Computed properties of Sr4SiGeO8 (Pc)

This crystal was derived from Sr2SiO4 (P21/c) by replacing 50% of the Si by Ge in an ordered pattern.

Method
VASP relaxed the cell in HSE06, with PBE PAW potentials (O, Si, Ge_d, Sr_sv), a 520 eV cutoff, Gaussian smearing of 0.02 eV, 25% exact exchange screened at 0.2 1/Å, and energies, forces and stresses corrected to twice the k-points along each axis by r2SCAN's change. A copy was also relaxed with r2SCAN (VASP).

Computing times, on virtual CPUs of a shared Intel Xeon server
Method | k-points | One run
HSE06 (VASP) | 2×2×1 | 5.9 min on 16 CPUs
r2SCAN (VASP) | 4×3×2 | 3.7 min on 8 CPUs
mBJ (VASP) | 4×3×2 | 7.8 min on 4 CPUs
MS0 (VASP) | 4×3×2 | 9 min on 4 CPUs
sX-LDA (VASP) | 2×2×1 | 7.2 min on 12 CPUs
One run is the wall time to compute the 28-atom cell from scratch, at fixed geometry with those k-points, plus any analysis of its bands, orbitals and charges, which differs between methods. Semilocal runs correct the energies, forces and stresses of HSE06 (VASP) for a coarse k-mesh, and a single run's time leaves them out.

The HSE06 k-mesh is coarse, which can put its gap about 0.1 eV off.

Structure
Monoclinic, Pc (No. 7), with a = 5.788 Å, b = 7.169 Å, c = 11.059 Å, β = 117.3°
O 2a (0.159, 0.069, 0.6399), 2a (0.858, 0.413, 0.3631), 2a (0.260, 0.069, 0.4326), 2a (0.736, 0.579, 0.0754), 2a (0.288, 0.254, 0.0640), 2a (0.730, 0.236, 0.9362), 2a (0.325, 0.495, 0.3075), 2a (0.652, 0.008, 0.6811)
Si 2a (0.344, 0.032, 0.0815)
Ge 2a (0.654, 0.530, 0.4176)
Sr 2a (0.023, 0.243, 0.8009), 2a (0.977, 0.249, 0.1993), 2a (0.302, 0.594, 0.0730), 2a (0.693, 0.091, 0.4279)

Stability
At 0 K, the machine-learned potential SevenNet-0+D3(BJ) finds no imaginary vibration in a supercell of 56 atoms. Its HSE06 energy of mixing from Sr2SiO4 and Sr2GeO4 in the P21/c structure is +4 meV/atom.

Properties
Method | Band gap (eV) | Formation energy (eV/atom) | Volume per atom (Å³)
HSE06 | 5.79 | −2.889 | 14.57
r2SCAN | 4.74 | −3.050 | 14.53

In HSE06 the gap is nearly direct; the valence edge is mainly O p; the conduction edge is mainly O s and Sr s.